LiNbIrGa (F-43m)

This crystal was built from LiNbIrIn (F-43m) by replacing In by Ga.

Method
We optimised the atoms and lattice with plane-wave r2SCAN in VASP, keeping the symmetry. We then ran the hybrid HSE06 (VASP) on the result. For comparison we relaxed it with PBEsol (Quantum ESPRESSO).

Computing times, on virtual CPUs of a shared Intel Xeon server
Method | k-points | One run
r2SCAN (VASP) | 8×8×8 | not given
PBEsol (Quantum ESPRESSO) | 8×8×8 | 98 s on 1 CPU
TASK (GPAW) | 8×8×8 | not given
HSE06 (VASP) | 5×5×5 | not given
RPA@r2SCAN (VASP) | n/a | not given
PBEsol+DMFT (w2dynamics) | 18×18×18 | not given
One run is the wall time to compute the 4-atom cell from scratch, at fixed geometry with those k-points, plus any analysis of its bands, orbitals and charges, which differs between methods. The RPA's time for a cell covers about twenty starts of its program, on the primitive cell and several k-meshes, which count as one run. DMFT's k-points and times are for primitive cells, which can have fewer atoms, and one run covers its bands and all the iterations of its loop.

Spin-orbit coupling is left out of the gap, though the crystal holds Ir. A mobility here is the drift mobility that phonons alone allow, with no impurities, defects or alloy disorder; a Hall mobility can be 0.6 to 2 times that. It is from the Boltzmann equation at the r2SCAN geometry, with bands fitted to a separate HSE06 run and spin–orbit coupling added. The phonons and couplings are PBEsol's, as the program for them takes no meta-GGA. The phonons are adjusted to match the speeds of sound and zone-centre vibrations of r2SCAN (VASP), and PBEsol's permittivity is lowered by a rule tuned to measured ones. In tests with r2SCAN the mobility was 0.7 to 1.2 times the highest measured one for the purest crystals (Si, Ge, GaAs and InP). Across 33 crystals this ratio was typically 1.3, as it was with PBEsol, and between 0.8 and 5 in four cases out of five. A change of under about 10% can be numerical.

Structure
Cubic, F-43m (No. 216), with a = 6.126 Å
Li 4a (0, 0, 0)
Nb 4c (1/4, 1/4, 1/4)
Ga 4d (1/4, 1/4, 3/4)
Ir 4b (0, 0, 1/2)

Stability
At 0 K, r2SCAN finds no imaginary vibration at the zone centre. The RPA's numerical error is about 5 meV per atom in a crystal with a clear gap and 15 in one without, or at times three times that, so it doesn't resolve smaller differences. In RPA@r2SCAN (VASP), at the r2SCAN geometry, this crystal's formation energy from the elements is −0.623 eV/atom.

Properties
Band gap (eV): r2SCAN gives 0.63, HSE06 gives 1.04, PBEsol gives 0.34
Formation energy (eV/atom): r2SCAN gives −0.695, PBEsol gives −0.588
Volume per atom (Å³): r2SCAN gives 14.37, PBEsol gives 14.13
Electron mobility at 300 K (mean over directions), in cm²/(V s): r2SCAN gives 418

In r2SCAN the gap is indirect; the valence edge is mainly Ir p, Ir d and Ga p; the conduction edge is mainly Nb d. Dynamical mean-field theory (PBEsol+DMFT in w2dynamics; U = 3 eV and J = 0.48 eV on Nb d) describes the paramagnet at 600 K. Such results depend on U and J, and a gap is typically 0.6 eV off. The paramagnet is an insulator, whose states are 42% Nb d just below the gap and 74% just above. It has a gap of about 0.4 eV and no large unscreened d moment.